Ru4AsP (P4mm)

The starting structure is that of Fe2As (P4/nmm), with Fe replaced by Ru and half of the As replaced by P in one ordered arrangement.

Method
We optimised the atoms and lattice with plane-wave r2SCAN in VASP, keeping the symmetry. For comparison we relaxed it with PBEsol (Quantum ESPRESSO), the machine-learned potential PET-OMat-S and LAK (VASP).

Computing times, on virtual CPUs of a shared Intel Xeon server
Method | k-points | One run
r2SCAN (VASP) | 11×11×7 | not given
r2SCAN (GPAW) | 11×11×7 | 1.9 min on 8 CPUs
PBEsol (Quantum ESPRESSO) | 11×11×7 | not given
LAK (VASP) | 11×11×7 | not given
PET-OMat-S | n/a | under 1 s on 1 CPU
One run is the wall time to compute the 6-atom cell from scratch, at fixed geometry with those k-points, plus any analysis of its bands, orbitals and charges, which differs between methods.

The formation energy's elemental references include orthorhombic P. The density of states is a broadened average over interpolated bands, and can be 20% or more from the value at the Fermi level itself.

Structure
The crystal is tetragonal (P4mm). Its primitive cell in fractional coordinates:
a, b, c = 3.809, 3.809, 5.868 Å; α, β, γ = 90°, 90°, 90°
P 0 0 0.7525
As 0.5 0.5 0.2561
Ru 0 0 0.3723
Ru 0.5 0.5 0.6538
Ru 0.5 0 0.9826
Ru 0 0.5 0.9826

Stability
At 0 K, PET-OMat-S finds no imaginary vibration in a supercell of 48 atoms.

Properties
Property | r2SCAN | PBEsol | PET-OMat-S | LAK
Formation energy (eV/atom) | −0.122 | −0.115 | −0.110 | −0.175
Volume per atom (Å³) | 14.19 | 13.93 | 14.34 | 14.68
Bulk modulus (GPa) | n/a | n/a | 227 | n/a
Density of states at E_F (states/eV per atom) | 0.99 | 1.12 | n/a | 0.93

It has no band gap in r2SCAN, and the states at the Fermi level are mainly Ru d.